Relaxed structures: Si

The amount of As in Si was varied, by putting it in place of one Si atom (site 2 of 2) in cells of 32, 16 and 8 atoms. In each cell the atoms and the lattice relaxed.

As substituting for Si (site 2 of 2) in Si (R-3), 3.12% As, relaxed in PBEsol (GPAW):
{"group": "R3", "cell": {"a": 9.413, "c": 22.423}, "sites": [["As", "3a", 0, 0, 0.9288], ["Si", "3a", 0, 0, 0.0717], ["Si", "3a", 0, 0, 0.1793], ["Si", "3a", 0, 0, 0.3212], ["Si", "3a", 0, 0, 0.4293], ["Si", "3a", 0, 0, 0.5713], ["Si", "3a", 0, 0, 0.6795], ["Si", "3a", 0, 0, 0.8181], ["Si", "9b", 0.0333, 0.2651, 0.0609], ["Si", "9b", 0.0336, 0.2655, 0.561], ["Si", "9b", 0.0344, 0.266, 0.311], ["Si", "9b", 0.0365, 0.2678, 0.8114], ["Si", "9b", 0.0955, 0.7036, 0.605], ["Si", "9b", 0.1023, 0.7001, 0.8552], ["Si", "9b", 0.1029, 0.7034, 0.3568], ["Si", "9b", 0.1045, 0.7044, 0.1056]]}

As substituting for Si (site 2 of 2) in Si (R-3), 6.25% As, relaxed in PBEsol (GPAW):
{"group": "R3", "cell": {"a": 9.445, "c": 11.189}, "sites": [["As", "3a", 0, 0, 0.8568], ["Si", "3a", 0, 0, 0.1454], ["Si", "3a", 0, 0, 0.361], ["Si", "3a", 0, 0, 0.6349], ["Si", "9b", 0.0347, 0.2647, 0.3789], ["Si", "9b", 0.0377, 0.2739, 0.8767], ["Si", "9b", 0.1015, 0.7023, 0.2896], ["Si", "9b", 0.1018, 0.6998, 0.7888]]}

As substituting for Si (site 2 of 2) in Si (R-3), 12.5% As, relaxed in PBEsol (GPAW):
{"group": "R3", "cell": {"a": 9.498, "c": 5.61}, "sites": [["As", "3a", 0, 0, 0.275], ["Si", "3a", 0, 0, 0.7211], ["Si", "9b", 0.0365, 0.7637, 0.2501], ["Si", "9b", 0.1001, 0.4016, 0.4178]]}

As substituting for Si (site 2 of 2) in Si (R-3), 12.5% As, relaxed in r2SCAN (VASP):
{"group": "R3", "cell": {"a": 9.524, "c": 5.676}, "sites": [["As", "3a", 0, 0, 0.2778], ["Si", "3a", 0, 0, 0.7151], ["Si", "9b", 0.035, 0.7618, 0.2588], ["Si", "9b", 0.0992, 0.4008, 0.4102]]}
